Relaxed structures: HfZrSi2C4

In HfZrSi2C4, a fraction x of the Zr atoms was replaced by W. Every composition used one cell of 24 atoms with 3 of these sites, and the atoms and the lattice relaxed.

HfZrSi2C4 (P3m1), relaxed in SCAN+rVV10 (VASP):
{"group": "P3m1", "cell": {"a": 3.315, "c": 10.997}, "sites": [["C", "1a", 0, 0, 0.5006], ["C", "1a", 0, 0, 0.9996], ["C", "1b", "1/3", "2/3", 0.7764], ["C", "1c", "2/3", "1/3", 0.2196], ["Hf", "1b", "1/3", "2/3", 0.5753], ["Si", "1a", 0, 0, 0.8254], ["Si", "1c", "2/3", "1/3", 0.0517], ["Zr", "1a", 0, 0, 0.2994]]}

Hf3Zr2WSi6C12 (P31m), relaxed in PBEsol (VASP):
{"group": "P31m", "cell": {"a": 5.678, "c": 10.98}, "sites": [["C", "1a", 0, 0, 0.0027], ["C", "1a", 0, 0, 0.5206], ["C", "2b", "1/3", "2/3", 0.4993], ["C", "2b", "1/3", "2/3", 0.9968], ["C", "3c", 0, 0.3109, 0.7775], ["C", "3c", 0, 0.6657, 0.223], ["Hf", "3c", 0, 0.6707, 0.4261], ["Si", "1a", 0, 0, 0.1765], ["Si", "2b", "1/3", "2/3", 0.1748], ["Si", "3c", 0, 0.3295, 0.9478], ["W", "1a", 0, 0, 0.6976], ["Zr", "2b", "1/3", "2/3", 0.6967]]}

Hf3Zr2WSi6C12 (P31m), relaxed in SCAN+rVV10 (VASP):
{"group": "P31m", "cell": {"a": 5.678, "c": 10.976}, "sites": [["C", "1a", 0, 0, 0.4793], ["C", "1a", 0, 0, 0.9969], ["C", "2b", "1/3", "2/3", 0.0023], ["C", "2b", "1/3", "2/3", 0.5031], ["C", "3c", 0, 0.3104, 0.222], ["C", "3c", 0, 0.666, 0.7765], ["Hf", "3c", 0, 0.6712, 0.574], ["Si", "1a", 0, 0, 0.8239], ["Si", "2b", "1/3", "2/3", 0.8249], ["Si", "3c", 0, 0.3293, 0.0521], ["W", "1a", 0, 0, 0.3023], ["Zr", "2b", "1/3", "2/3", 0.3036]]}

Hf3ZrW2Si6C12 (P31m), relaxed in PBEsol (VASP):
{"group": "P31m", "cell": {"a": 5.617, "c": 10.958}, "sites": [["C", "1a", 0, 0, 0.0078], ["C", "1a", 0, 0, 0.4937], ["C", "2b", "1/3", "2/3", 0.4854], ["C", "2b", "1/3", "2/3", 0.9993], ["C", "3c", 0, 0.3652, 0.2253], ["C", "3c", 0, 0.6686, 0.7765], ["Hf", "3c", 0, 0.6667, 0.5728], ["Si", "1a", 0, 0, 0.8264], ["Si", "2b", "1/3", "2/3", 0.8237], ["Si", "3c", 0, 0.3393, 0.0535], ["W", "2b", "1/3", "2/3", 0.3083], ["Zr", "1a", 0, 0, 0.2984]]}

HfWSi2C4 (P3m1), relaxed in r2SCAN (VASP):
{"group": "P3m1", "cell": {"a": 3.215, "c": 10.991}, "sites": [["C", "1a", 0, 0, 0.5164], ["C", "1a", 0, 0, 0.9984], ["C", "1b", "1/3", "2/3", 0.7727], ["C", "1c", "2/3", "1/3", 0.2244], ["Hf", "1c", "2/3", "1/3", 0.4277], ["Si", "1a", 0, 0, 0.1745], ["Si", "1b", "1/3", "2/3", 0.9454], ["W", "1a", 0, 0, 0.6927]]}

HfWSi2C4 (P3m1), relaxed in PBEsol (VASP):
{"group": "P3m1", "cell": {"a": 3.201, "c": 10.985}, "sites": [["C", "1a", 0, 0, 0.517], ["C", "1a", 0, 0, 0.9985], ["C", "1b", "1/3", "2/3", 0.7726], ["C", "1c", "2/3", "1/3", 0.2243], ["Hf", "1c", "2/3", "1/3", 0.4265], ["Si", "1a", 0, 0, 0.1749], ["Si", "1b", "1/3", "2/3", 0.9457], ["W", "1a", 0, 0, 0.6926]]}
